Crystal record: CoCuIn3 (P3m1)

The starting structure is that of Ni2In3 (P-3m1), with Ni replaced by equal parts of Co and Cu in one ordered arrangement.

How was it computed?
Structure relaxed by PBE in the program VASP. Relaxed separately: the machine-learned potential MACE-MPA-0.

Computing times, on virtual CPUs of a shared server
Method | k-points | One run
PBE (VASP) | 9×9×7 | not given
SCAN (GPAW) | 9×9×7 | 3.7 min on 6 CPUs
MACE-MPA-0 | n/a | under 1 s on 1 CPU
One run is the wall time to compute the 5-atom cell from scratch, at fixed geometry with those k-points, plus any analysis of its bands, orbitals and charges, which differs between methods.

The density of states is a broadened average over interpolated bands, and can be 20% or more from the value at the Fermi level itself. The properties listed below are for a state with no moment on Co. The k-mesh alone can make changes of about 3% in the density of states, so its trend here is hardly resolved.

What does the calculation predict?
Property | PBE | MACE-MPA-0
Formation energy (eV/atom) | 0.015 | 0.014
Volume per atom (Å³) | 18.79 | 18.64
Bulk modulus (GPa) | n/a | 87
Density of states at E_F (states/eV per atom) | 0.42 | n/a
Shear modulus (GPa) | n/a | 38
Debye temperature from elasticity (K) | n/a | 268
Highest phonon at Γ (cm⁻¹) | 194 | 192

It has no band gap in PBE.

What is known of its stability?
At 0 K, PBE finds no imaginary vibration at the zone centre.

Where are the atoms?
data_CoCuIn3
_symmetry_space_group_name_H-M 'P3m1'
_symmetry_Int_Tables_number 156
_cell_length_a 4.486
_cell_length_b 4.486
_cell_length_c 5.393
_cell_angle_alpha 90
_cell_angle_beta 90
_cell_angle_gamma 120
loop_
_atom_site_label
_atom_site_fract_x
_atom_site_fract_y
_atom_site_fract_z
Co1 0.3333 0.6667 0.8722
Cu1 0 0 0.1455
In1 0.3333 0.6667 0.3645
In2 0 0 0.6494
In3 0.6667 0.3333 0.9684